Relaxed structures: SrCaO2

Hydrostatic pressure was applied to SrCaO2. The atoms and the lattice relaxed at each pressure.

SrCaO2 (R-3m), at 2 GPa, relaxed in PBE:
{"group": "R-3m", "cell": {"a": 3.519, "c": 17.289}, "sites": [["Ca", "3b", 0, 0, 0.5], ["O", "6c", 0, 0, 0.2452], ["Sr", "3a", 0, 0, 0]]}

SrCaO2 (R-3m), at 4 GPa, relaxed in PBE:
{"group": "R-3m", "cell": {"a": 3.497, "c": 17.184}, "sites": [["Ca", "3b", 0, 0, 0.5], ["O", "6c", 0, 0, 0.2451], ["Sr", "3a", 0, 0, 0]]}

SrCaO2 (R-3m), at 6 GPa, relaxed in PBE:
{"group": "R-3m", "cell": {"a": 3.476, "c": 17.088}, "sites": [["Ca", "3b", 0, 0, 0.5], ["O", "6c", 0, 0, 0.245], ["Sr", "3a", 0, 0, 0]]}
